Relaxed structures: TiAl2

In TiAl2, every Ti atom was replaced by Co, Ta or W. Each began in the structure of TiAl2, and the atoms and the lattice relaxed within its symmetry.

TaAl2 (Cmmm), relaxed in LDA (VASP):
{"group": "Cmmm", "cell": {"a": 3.881, "b": 12.195, "c": 3.935}, "sites": [["Al", "2b", 0, 0.5, 0], ["Al", "2d", 0, 0, 0.5], ["Al", "4j", 0, 0.3258, 0.5], ["Ta", "4i", 0, 0.1542, 0]]}

WAl2 (Cmmm), relaxed in LDA (VASP):
{"group": "Cmmm", "cell": {"a": 3.652, "b": 11.728, "c": 4.111}, "sites": [["Al", "2b", 0, 0.5, 0], ["Al", "2d", 0, 0, 0.5], ["Al", "4j", 0, 0.3303, 0.5], ["W", "4i", 0, 0.1618, 0]]}

CoAl2 (Cmmm), held on the lattice of TiAl2, relaxed in LDA (VASP):
{"group": "Cmmm", "cell": {"a": 3.871, "b": 11.966, "c": 3.933}, "sites": [["Al", "2b", 0, 0.5, 0], ["Al", "2d", 0, 0, 0.5], ["Al", "4j", 0, 0.3262, 0.5], ["Co", "4i", 0, 0.1448, 0]]}
